Relaxed structures: Cs2SeBr6

Films of Cs2SeBr6 with (111) faces were cut to different thicknesses. Each has the bulk's composition, and bare surfaces. The in-plane lattice was held at the bulk's, and all atoms relaxed.

The (111) surface of Cs2SeBr6 (Fm-3m), 6.2 Å film, relaxed in r2SCAN (VASP):
9
Lattice="7.6893 0 0 -3.8447 6.6592 0 0 0 16.0841" pbc="T T F"
Br -1.836 3.379 6.542
Br 1.836 3.379 6.542
Br 0 6.56 6.542
Cs 0 0 6.626
Se 0 4.439 8.042
Cs 3.845 2.22 9.458
Br 0 2.319 9.542
Br -1.836 5.5 9.542
Br 1.836 5.5 9.542

The (111) surface of Cs2SeBr6 (Fm-3m), 6.2 Å film, relaxed in PBEsol (VASP):
9
Lattice="7.5504 0 0 -3.7752 6.5389 0 0 0 16.0841" pbc="T T F"
Br -1.823 3.307 6.553
Br 1.823 3.307 6.553
Br 0 6.464 6.553
Cs 0 0 6.662
Se 0 4.359 8.042
Cs 3.775 2.18 9.422
Br 0 2.254 9.532
Br -1.823 5.412 9.532
Br 1.823 5.412 9.532

The (111) surface of Cs2SeBr6 (Fm-3m), 12.3 Å film, relaxed in r2SCAN (VASP):
18
Lattice="7.6893 0 0 -3.8447 6.6592 0 0 0 22.2524" pbc="T T F"
Br -1.841 3.377 6.479
Br 1.841 3.377 6.479
Br 0 6.565 6.479
Cs 0 0 6.576
Se 0 4.439 7.945
Br 0 2.326 9.478
Br -1.83 5.496 9.478
Br 1.83 5.496 9.478
Cs 3.845 2.22 9.563
Cs 0 4.439 12.689
Br 2.015 1.163 12.775
Br 5.675 1.163 12.775
Br 3.845 4.333 12.775
Se 3.845 2.22 14.307
Cs 0 0 15.676
Br 3.845 0.094 15.773
Br 2.004 3.283 15.773
Br 5.686 3.283 15.773

The (111) surface of Cs2SeBr6 (Fm-3m), 12.3 Å film, relaxed in PBEsol (VASP):
18
Lattice="7.5504 0 0 -3.7752 6.5389 0 0 0 22.2524" pbc="T T F"
Br -1.831 3.302 6.549
Br 1.831 3.302 6.549
Br 0 6.473 6.549
Cs 0 0 6.668
Se 0 4.359 8.004
Br 0 2.263 9.527
Br -1.815 5.407 9.527
Br 1.815 5.407 9.527
Cs 3.775 2.18 9.586
Br 1.96 1.131 12.725
Br 5.591 1.131 12.725
Br 3.775 4.276 12.725
Cs 0 4.359 12.666
Se 3.775 2.18 14.248
Cs 0 0 15.584
Br 3.775 0.066 15.703
Br 1.945 3.237 15.703
Br 5.606 3.237 15.703

The (111) surface of Cs2SeBr6 (Fm-3m), 18.5 Å film, relaxed in r2SCAN (VASP):
27
Lattice="7.6893 0 0 -3.8447 6.6592 0 0 0 28.4207" pbc="T T F"
Br -1.843 3.375 6.415
Br 1.843 3.375 6.415
Br 0 6.568 6.415
Cs 0 0 6.503
Se 0 4.439 7.881
Br 0 2.325 9.413
Br -1.831 5.497 9.413
Br 1.831 5.497 9.413
Cs 3.845 2.22 9.502
Cs 0 4.439 12.636
Br 2.008 1.159 12.712
Br 5.681 1.159 12.712
Br 3.845 4.341 12.712
Se 3.845 2.22 14.21
Br 3.845 0.099 15.709
Br 2.008 3.28 15.709
Br 5.681 3.28 15.709
Cs 0 0 15.785
Cs 3.845 2.22 18.918
Br 0 2.115 19.008
Br -2.013 5.602 19.008
Br 2.013 5.602 19.008
Se 0 0 20.54
Cs 0 4.439 21.918
Br 1.843 1.064 22.006
Br 5.846 1.064 22.006
Br 3.845 4.531 22.006

The (111) surface of Cs2SeBr6 (Fm-3m), 18.5 Å film, relaxed in PBEsol (VASP):
27
Lattice="7.5504 0 0 -3.7752 6.5389 0 0 0 28.4207" pbc="T T F"
Br -1.831 3.302 6.547
Br 1.831 3.302 6.547
Br 0 6.473 6.547
Cs 0 0 6.666
Se 0 4.359 8.001
Br 0 2.263 9.525
Br -1.815 5.407 9.525
Br 1.815 5.407 9.525
Cs 3.775 2.18 9.584
Br 1.953 1.128 12.721
Br 5.597 1.128 12.721
Br 3.775 4.284 12.721
Cs 0 4.359 12.667
Se 3.775 2.18 14.21
Br 3.775 0.075 15.699
Br 1.953 3.232 15.699
Br 5.597 3.232 15.699
Cs 0 0 15.754
Cs 3.775 2.18 18.837
Br 0 2.096 18.896
Br -1.96 5.491 18.896
Br 1.96 5.491 18.896
Se 0 0 20.419
Cs 0 4.359 21.755
Br 1.831 1.057 21.874
Br 5.72 1.057 21.874
Br 3.775 4.425 21.874
